Relaxed structures: Pd2GeSi

Films of Pd2GeSi with (010) faces were cut to different thicknesses. Each has the bulk's composition, and bare surfaces. Indices refer to the conventional cell of the ordered crystal (Pmc21). The in-plane lattice was held at the bulk's, and all atoms relaxed.

The (010) surface of Pd2GeSi (Pmc21), 6.3 Å film, relaxed in PBE (GPAW):
8
Lattice="5.764 0 0 0 3.5001 0 0 0 18.5797" pbc="T T F"
Pd 3.201 0 6.734
Si 4.659 1.75 7.368
Ge 0.924 0 7.911
Pd 2.743 1.75 8.932
Pd 5.625 1.75 9.648
Ge 3.806 0 10.669
Si 1.777 1.75 11.212
Pd 0.319 0 11.845

The (010) surface of Pd2GeSi (Pmc21), 12.6 Å film, relaxed in PBE (GPAW):
16
Lattice="5.764 0 0 0 3.5001 0 0 0 24.8577" pbc="T T F"
Pd 3.208 0 6.734
Si 4.699 1.75 7.344
Ge 0.937 0 7.885
Pd 2.789 1.75 8.949
Pd 5.728 1.75 9.675
Ge 3.911 0 10.382
Si 1.779 1.75 11.311
Pd 0.005 0 12.085
Pd 2.887 0 12.772
Si 4.661 1.75 13.547
Ge 1.029 0 14.476
Pd 2.846 1.75 15.183
Pd 5.671 1.75 15.908
Ge 3.819 0 16.973
Si 1.817 1.75 17.513
Pd 0.326 0 18.124

The (010) surface of Pd2GeSi (Pmc21), 18.8 Å film, relaxed in PBE (GPAW):
24
Lattice="5.764 0 0 0 3.5001 0 0 0 31.1357" pbc="T T F"
Pd 3.21 0 6.726
Si 4.701 1.75 7.332
Ge 0.943 0 7.863
Pd 2.799 1.75 8.946
Pd 5.741 1.75 9.661
Ge 3.925 0 10.364
Si 1.793 1.75 11.301
Pd 0.012 0 12.075
Pd 2.896 0 12.763
Si 4.672 1.75 13.518
Ge 1.025 0 14.456
Pd 2.865 1.75 15.174
Pd 5.747 1.75 15.961
Ge 3.907 0 16.68
Si 1.79 1.75 17.617
Pd 0.014 0 18.372
Pd 2.894 0 19.061
Si 4.675 1.75 19.835
Ge 1.043 0 20.771
Pd 2.859 1.75 21.475
Pd 5.681 1.75 22.19
Ge 3.825 0 23.273
Si 1.819 1.75 23.804
Pd 0.328 0 24.409
